Relaxed structures: In3Al5P6Sb2

In In3Al5P6Sb2, every Sb atom was replaced by As or Bi. Each began in the structure of In3Al5P6Sb2, and the atoms and the lattice relaxed within its symmetry.

In3Al5P6Sb2 (R3m), relaxed in PBEsol:
{"group": "R3m", "cell": {"a": 4.074, "c": 80.765}, "sites": [["Al", "3a", 0, 0, 0.0002], ["Al", "3a", 0, 0, 0.1182], ["Al", "3a", 0, 0, 0.4975], ["Al", "3a", 0, 0, 0.629], ["Al", "3a", 0, 0, 0.7471], ["In", "3a", 0, 0, 0.2555], ["In", "3a", 0, 0, 0.3738], ["In", "3a", 0, 0, 0.8799], ["P", "3a", 0, 0, 0.0293], ["P", "3a", 0, 0, 0.2871], ["P", "3a", 0, 0, 0.4054], ["P", "3a", 0, 0, 0.6583], ["P", "3a", 0, 0, 0.7765], ["P", "3a", 0, 0, 0.9109], ["Sb", "3a", 0, 0, 0.1512], ["Sb", "3a", 0, 0, 0.5301]]}

In3Al5P6As2 (R3m), relaxed in PBEsol:
{"group": "R3m", "cell": {"a": 4.007, "c": 78.794}, "sites": [["Al", "3a", 0, 0, 0], ["Al", "3a", 0, 0, 0.1226], ["Al", "3a", 0, 0, 0.4975], ["Al", "3a", 0, 0, 0.6274], ["Al", "3a", 0, 0, 0.7499], ["As", "3a", 0, 0, 0.1538], ["As", "3a", 0, 0, 0.5284], ["In", "3a", 0, 0, 0.2526], ["In", "3a", 0, 0, 0.3752], ["In", "3a", 0, 0, 0.8753], ["P", "3a", 0, 0, 0.0299], ["P", "3a", 0, 0, 0.285], ["P", "3a", 0, 0, 0.4075], ["P", "3a", 0, 0, 0.6575], ["P", "3a", 0, 0, 0.7801], ["P", "3a", 0, 0, 0.9073]]}

In3Al5P6Bi2 (R3m), unstable to distortion according to a learned potential, relaxed in PBEsol:
{"group": "R3m", "cell": {"a": 4.081, "c": 82.098}, "sites": [["Al", "3a", 0, 0, 0.2542], ["Al", "3a", 0, 0, 0.3701], ["Al", "3a", 0, 0, 0.5029], ["Al", "3a", 0, 0, 0.884], ["Al", "3a", 0, 0, 0.9996], ["Bi", "3a", 0, 0, 0.4696], ["Bi", "3a", 0, 0, 0.8504], ["In", "3a", 0, 0, 0.1178], ["In", "3a", 0, 0, 0.6267], ["In", "3a", 0, 0, 0.7428], ["P", "3a", 0, 0, 0.0873], ["P", "3a", 0, 0, 0.2251], ["P", "3a", 0, 0, 0.3413], ["P", "3a", 0, 0, 0.5956], ["P", "3a", 0, 0, 0.7118], ["P", "3a", 0, 0, 0.9709]]}

In3Al5P6As2 (R3m), held on the lattice of In3Al5P6Sb2, relaxed in r2SCAN:
{"group": "R3m", "cell": {"a": 4.091, "c": 81.031}, "sites": [["Al", "3a", 0, 0, 0.0002], ["Al", "3a", 0, 0, 0.1228], ["Al", "3a", 0, 0, 0.4976], ["Al", "3a", 0, 0, 0.6275], ["Al", "3a", 0, 0, 0.7501], ["As", "3a", 0, 0, 0.1539], ["As", "3a", 0, 0, 0.5284], ["In", "3a", 0, 0, 0.2525], ["In", "3a", 0, 0, 0.3751], ["In", "3a", 0, 0, 0.8751], ["P", "3a", 0, 0, 0.0299], ["P", "3a", 0, 0, 0.2849], ["P", "3a", 0, 0, 0.4075], ["P", "3a", 0, 0, 0.6574], ["P", "3a", 0, 0, 0.7801], ["P", "3a", 0, 0, 0.9072]]}

In3Al5P6As2 (R3m), held on the lattice of In3Al5P6Sb2, relaxed in PBEsol:
{"group": "R3m", "cell": {"a": 4.074, "c": 80.765}, "sites": [["Al", "3a", 0, 0, 0.0001], ["Al", "3a", 0, 0, 0.1227], ["Al", "3a", 0, 0, 0.4977], ["Al", "3a", 0, 0, 0.6275], ["Al", "3a", 0, 0, 0.75], ["As", "3a", 0, 0, 0.1538], ["As", "3a", 0, 0, 0.5286], ["In", "3a", 0, 0, 0.2525], ["In", "3a", 0, 0, 0.3751], ["In", "3a", 0, 0, 0.8753], ["P", "3a", 0, 0, 0.0299], ["P", "3a", 0, 0, 0.2848], ["P", "3a", 0, 0, 0.4074], ["P", "3a", 0, 0, 0.6575], ["P", "3a", 0, 0, 0.78], ["P", "3a", 0, 0, 0.9073]]}
